Relaxed structures: InSbSeTe2

In InSbSeTe2, a fraction x of the Se atoms was replaced by S. Every composition used one cell of 10 atoms with 2 of these sites, and the atoms and the lattice relaxed.

InSbSeTe2 (C2/m), relaxed in rVV10 (our DFT code):
{"group": "C2/m", "cell": {"a": 20.031, "b": 4.259, "c": 7.45, "beta": 96.64}, "sites": [["In", "4i", 0.1629, 0, 0.0522], ["Sb", "4i", 0.1553, 0.5, 0.5582], ["Se", "4i", 0.2475, 0.5, 0.2211], ["Te", "4i", 0.074, 0, 0.3589], ["Te", "4i", 0.0754, 0.5, 0.8632]]}

InSbSeTe2 (C2/m), relaxed in r2SCAN+D4 (our DFT code):
{"group": "C2/m", "cell": {"a": 20.399, "b": 4.158, "c": 7.315, "beta": 96.24}, "sites": [["In", "4i", 0.167, 0, 0.0534], ["Sb", "4i", 0.1577, 0.5, 0.561], ["Se", "4i", 0.2472, 0.5, 0.2184], ["Te", "4i", 0.0804, 0, 0.3609], ["Te", "4i", 0.0818, 0.5, 0.8663]]}

InSbSeTe2 (C2/m), relaxed in LDA (CP2K):
{"group": "C2/m", "cell": {"a": 19.363, "b": 4.15, "c": 7.229, "beta": 96.66}, "sites": [["In", "4i", 0.1622, 0, 0.0529], ["Sb", "4i", 0.1579, 0.5, 0.5583], ["Se", "4i", 0.2478, 0.5, 0.2212], ["Te", "4i", 0.0739, 0, 0.359], ["Te", "4i", 0.075, 0.5, 0.8632]]}

In2Sb2SeSTe4 (Cm), relaxed in rVV10 (our DFT code):
{"group": "Cm", "cell": {"a": 19.81, "b": 4.221, "c": 7.464, "beta": 96.2}, "sites": [["In", "2a", 0.1648, 0, 0.0451], ["In", "2a", 0.3334, 0.5, 0.9404], ["S", "2a", 0.253, 0, 0.7913], ["Sb", "2a", 0.1579, 0.5, 0.5618], ["Sb", "2a", 0.3437, 0, 0.4389], ["Se", "2a", 0.2471, 0.5, 0.218], ["Te", "2a", 0.0754, 0.5, 0.8638], ["Te", "2a", 0.0763, 0, 0.3638], ["Te", "2a", 0.4238, 0, 0.1354], ["Te", "2a", 0.4246, 0.5, 0.6414]]}

In2Sb2SeSTe4 (Cm), relaxed in r2SCAN+D4 (our DFT code):
{"group": "Cm", "cell": {"a": 20.158, "b": 4.125, "c": 7.336, "beta": 95.86}, "sites": [["In", "2a", 0.1701, 0, 0.06], ["In", "2a", 0.3315, 0.5, 0.9534], ["S", "2a", 0.2464, 0.5, 0.2055], ["Sb", "2a", 0.159, 0.5, 0.5639], ["Sb", "2a", 0.3397, 0, 0.4361], ["Se", "2a", 0.2533, 0, 0.7844], ["Te", "2a", 0.0817, 0, 0.3609], ["Te", "2a", 0.0825, 0.5, 0.867], ["Te", "2a", 0.4175, 0.5, 0.6345], ["Te", "2a", 0.4184, 0, 0.1344]]}

In2Sb2SeSTe4 (Cm), relaxed in SCAN+rVV10 (VASP):
{"group": "Cm", "cell": {"a": 19.95, "b": 4.123, "c": 7.303, "beta": 95.8}, "sites": [["In", "2a", 0.168, 0, 0.0604], ["In", "2a", 0.3329, 0.5, 0.9523], ["S", "2a", 0.2464, 0.5, 0.207], ["Sb", "2a", 0.1596, 0.5, 0.5636], ["Sb", "2a", 0.3396, 0, 0.4362], ["Se", "2a", 0.253, 0, 0.7829], ["Te", "2a", 0.0801, 0, 0.3617], ["Te", "2a", 0.0806, 0.5, 0.868], ["Te", "2a", 0.4194, 0.5, 0.635], ["Te", "2a", 0.4203, 0, 0.1331]]}

In2Sb2SeSTe4 (Cm), relaxed in HSE06+D3(BJ) (our DFT code):
{"group": "Cm", "cell": {"a": 18.999, "b": 4.063, "c": 7.246, "beta": 96.13}, "sites": [["In", "2a", 0.1661, 0, 0.06], ["In", "2a", 0.3358, 0.5, 0.9539], ["S", "2a", 0.2463, 0.5, 0.2075], ["Sb", "2a", 0.1583, 0.5, 0.5617], ["Sb", "2a", 0.3401, 0, 0.4362], ["Se", "2a", 0.2535, 0, 0.7844], ["Te", "2a", 0.0752, 0.5, 0.8619], ["Te", "2a", 0.0755, 0, 0.3607], ["Te", "2a", 0.4233, 0.5, 0.6347], ["Te", "2a", 0.4259, 0, 0.1391]]}

In2Sb2SeSTe4 (Cm), relaxed in LDA (CP2K):
{"group": "Cm", "cell": {"a": 19.131, "b": 4.113, "c": 7.257, "beta": 96.21}, "sites": [["In", "2a", 0.1658, 0, 0.0603], ["In", "2a", 0.3361, 0.5, 0.9533], ["S", "2a", 0.2474, 0.5, 0.2078], ["Sb", "2a", 0.1592, 0.5, 0.5612], ["Sb", "2a", 0.3391, 0, 0.4373], ["Se", "2a", 0.2525, 0, 0.7825], ["Te", "2a", 0.0753, 0, 0.3595], ["Te", "2a", 0.0761, 0.5, 0.8648], ["Te", "2a", 0.4234, 0.5, 0.6363], ["Te", "2a", 0.4251, 0, 0.1369]]}

InSbSTe2 (C2/m), relaxed in rVV10 (our DFT code):
{"group": "C2/m", "cell": {"a": 19.557, "b": 4.186, "c": 7.467, "beta": 95.71}, "sites": [["In", "4i", 0.1675, 0, 0.0532], ["S", "4i", 0.2467, 0.5, 0.2051], ["Sb", "4i", 0.1603, 0.5, 0.5654], ["Te", "4i", 0.0762, 0.5, 0.8642], ["Te", "4i", 0.0784, 0, 0.365]]}

InSbSTe2 (C2/m), relaxed in r2SCAN+D4 (our DFT code):
{"group": "C2/m", "cell": {"a": 19.89, "b": 4.097, "c": 7.344, "beta": 95.42}, "sites": [["In", "4i", 0.1708, 0, 0.0543], ["S", "4i", 0.2462, 0.5, 0.2026], ["Sb", "4i", 0.163, 0.5, 0.5677], ["Te", "4i", 0.0824, 0.5, 0.8657], ["Te", "4i", 0.0845, 0, 0.3673]]}

InSbSTe2 (C2/m), relaxed in HSE06+D3(BJ) (our DFT code):
{"group": "C2/m", "cell": {"a": 18.65, "b": 4.041, "c": 7.265, "beta": 95.62}, "sites": [["In", "4i", 0.1663, 0, 0.0537], ["S", "4i", 0.2462, 0.5, 0.2028], ["Sb", "4i", 0.1637, 0.5, 0.5663], ["Te", "4i", 0.0748, 0.5, 0.8596], ["Te", "4i", 0.0791, 0, 0.368]]}

InSbSTe2 (C2/m), relaxed in LDA (CP2K):
{"group": "C2/m", "cell": {"a": 18.83, "b": 4.082, "c": 7.275, "beta": 95.72}, "sites": [["In", "4i", 0.1666, 0, 0.0544], ["S", "4i", 0.247, 0.5, 0.204], ["Sb", "4i", 0.1636, 0.5, 0.5659], ["Te", "4i", 0.0756, 0.5, 0.8636], ["Te", "4i", 0.0785, 0, 0.366]]}
